Computed properties of Mg3CdSn2Se6 (P4mm)

This crystal was modelled from Mg3CdSn2O6 (P4mm; itself made from SnO by substitution) by replacing O by Se.

VASP relaxed the cell in r2SCAN+rVV10, with PBE PAW potentials (Mg, Se, Cd, Sn_d), a 520 eV cutoff, Gaussian smearing of 0.1 eV. A copy was also relaxed with rev-vdW-DF2 (VASP).

Computing times, on virtual CPUs of a shared Intel Xeon server
Method | k-points | One run
r2SCAN+rVV10 (VASP) | 6×6×2 | 2.9 min on 4 CPUs
rev-vdW-DF2 (VASP) | 6×6×2 | 3.1 min on 2 CPUs
r2SCAN (VASP) | 6×6×2 | 7.6 min on 1 CPU
TASK (VASP) | 6×6×2 | 19 min on 2 CPUs
HSEsol (VASP) | 4×4×1 | 4.5 min on 12 CPUs
HSE06 (VASP) | 10×10×4 | 2.3 h on 16 CPUs
One run is the wall time to compute the 12-atom cell from scratch, at fixed geometry with those k-points, plus any analysis of its bands, orbitals and charges, which differs between methods. HSE06 (VASP) takes its exact exchange from every second k-point along each axis.

The cell's proportions changed by 33% as it relaxed. A machine-learned potential finds that this structure, once disturbed, distorts and gains at least 290 meV per atom. The density of states is a broadened average over interpolated bands, and can be 20% or more from the value at the Fermi level itself.

data_Mg3CdSn2Se6
_symmetry_space_group_name_H-M 'P4mm'
_symmetry_Int_Tables_number 99
_cell_length_a 5.153
_cell_length_b 5.153
_cell_length_c 12.519
_cell_angle_alpha 90
_cell_angle_beta 90
_cell_angle_gamma 90
loop_
_atom_site_label
_atom_site_fract_x
_atom_site_fract_y
_atom_site_fract_z
Se1 0 0.5 0.9871
Se2 0 0.5 0.3135
Se3 0 0.5 0.6489
Mg1 0.5 0.5 0.2899
Mg2 0.5 0.5 0.6237
Mg3 0.5 0.5 0.9598
Cd1 0 0 0.0531
Sn1 0 0 0.4203
Sn2 0 0 0.7543

Formation energy (eV/atom): r2SCAN+rVV10 gives −0.641, rev-vdW-DF2 gives −0.557
Volume per atom (Å³): r2SCAN+rVV10 gives 27.70, rev-vdW-DF2 gives 27.36
Density of states within 0.4 eV of E_F (states/eV per atom): r2SCAN+rVV10 gives 0.08, rev-vdW-DF2 gives 0.14

It has no band gap in r2SCAN+rVV10, and the states at the Fermi level are mainly Se p. It has none in HSE06 either.